Relaxed structures: Ga7PAs4Sb2

In Ga7PAs4Sb2, every Ga atom was replaced by Al or In. Each began in the structure of Ga7PAs4Sb2, and the atoms and the lattice relaxed within its symmetry.

Ga7PAs4Sb2 (R3m), relaxed in r2SCAN:
{"group": "R3m", "cell": {"a": 4.083, "c": 70.048}, "sites": [["As", "3a", 0, 0, 0.1792], ["As", "3a", 0, 0, 0.3239], ["As", "3a", 0, 0, 0.7475], ["As", "3a", 0, 0, 0.8922], ["Ga", "3a", 0, 0, 0.0018], ["Ga", "3a", 0, 0, 0.1443], ["Ga", "3a", 0, 0, 0.289], ["Ga", "3a", 0, 0, 0.4255], ["Ga", "3a", 0, 0, 0.5702], ["Ga", "3a", 0, 0, 0.7124], ["Ga", "3a", 0, 0, 0.8571], ["P", "3a", 0, 0, 0.0356], ["Sb", "3a", 0, 0, 0.4633], ["Sb", "3a", 0, 0, 0.608]]}

Ga7PAs4Sb2 (R3m), relaxed in PBEsol:
{"group": "R3m", "cell": {"a": 4.075, "c": 69.883}, "sites": [["As", "3a", 0, 0, 0.1078], ["As", "3a", 0, 0, 0.2526], ["As", "3a", 0, 0, 0.6759], ["As", "3a", 0, 0, 0.8208], ["Ga", "3a", 0, 0, 0.1429], ["Ga", "3a", 0, 0, 0.2878], ["Ga", "3a", 0, 0, 0.4298], ["Ga", "3a", 0, 0, 0.5748], ["Ga", "3a", 0, 0, 0.7108], ["Ga", "3a", 0, 0, 0.8558], ["Ga", "3a", 0, 0, 0.998], ["P", "3a", 0, 0, 0.9642], ["Sb", "3a", 0, 0, 0.392], ["Sb", "3a", 0, 0, 0.537]]}

Al7PAs4Sb2 (R3m), relaxed in PBEsol (doubtful: two programs disagree under PBEsol):
{"group": "R3m", "cell": {"a": 4.087, "c": 70.246}, "sites": [["Al", "3a", 0, 0, 0.1428], ["Al", "3a", 0, 0, 0.2877], ["Al", "3a", 0, 0, 0.43], ["Al", "3a", 0, 0, 0.5748], ["Al", "3a", 0, 0, 0.7107], ["Al", "3a", 0, 0, 0.8556], ["Al", "3a", 0, 0, 0.998], ["As", "3a", 0, 0, 0.1078], ["As", "3a", 0, 0, 0.2526], ["As", "3a", 0, 0, 0.6758], ["As", "3a", 0, 0, 0.8206], ["P", "3a", 0, 0, 0.9642], ["Sb", "3a", 0, 0, 0.3923], ["Sb", "3a", 0, 0, 0.5371]]}

In7PAs4Sb2 (R3m), relaxed in PBEsol:
{"group": "R3m", "cell": {"a": 4.371, "c": 75.045}, "sites": [["As", "3a", 0, 0, 0.1792], ["As", "3a", 0, 0, 0.324], ["As", "3a", 0, 0, 0.7476], ["As", "3a", 0, 0, 0.8923], ["In", "3a", 0, 0, 0.0019], ["In", "3a", 0, 0, 0.1442], ["In", "3a", 0, 0, 0.289], ["In", "3a", 0, 0, 0.4255], ["In", "3a", 0, 0, 0.5702], ["In", "3a", 0, 0, 0.7124], ["In", "3a", 0, 0, 0.8571], ["P", "3a", 0, 0, 0.0359], ["Sb", "3a", 0, 0, 0.463], ["Sb", "3a", 0, 0, 0.6077]]}

Al7PAs4Sb2 (R3m), held on the lattice of Ga7PAs4Sb2, relaxed in r2SCAN:
{"group": "R3m", "cell": {"a": 4.083, "c": 70.051}, "sites": [["Al", "3a", 0, 0, 0.1428], ["Al", "3a", 0, 0, 0.2876], ["Al", "3a", 0, 0, 0.43], ["Al", "3a", 0, 0, 0.5748], ["Al", "3a", 0, 0, 0.7108], ["Al", "3a", 0, 0, 0.8556], ["Al", "3a", 0, 0, 0.998], ["As", "3a", 0, 0, 0.1078], ["As", "3a", 0, 0, 0.2526], ["As", "3a", 0, 0, 0.6758], ["As", "3a", 0, 0, 0.8206], ["P", "3a", 0, 0, 0.9642], ["Sb", "3a", 0, 0, 0.3923], ["Sb", "3a", 0, 0, 0.5371]]}

Al7PAs4Sb2 (R3m), held on the lattice of Ga7PAs4Sb2, relaxed in PBEsol:
{"group": "R3m", "cell": {"a": 4.075, "c": 69.883}, "sites": [["Al", "3a", 0, 0, 0.1429], ["Al", "3a", 0, 0, 0.2877], ["Al", "3a", 0, 0, 0.43], ["Al", "3a", 0, 0, 0.5749], ["Al", "3a", 0, 0, 0.7107], ["Al", "3a", 0, 0, 0.8556], ["Al", "3a", 0, 0, 0.998], ["As", "3a", 0, 0, 0.1078], ["As", "3a", 0, 0, 0.2526], ["As", "3a", 0, 0, 0.6757], ["As", "3a", 0, 0, 0.8206], ["P", "3a", 0, 0, 0.9641], ["Sb", "3a", 0, 0, 0.3923], ["Sb", "3a", 0, 0, 0.5371]]}
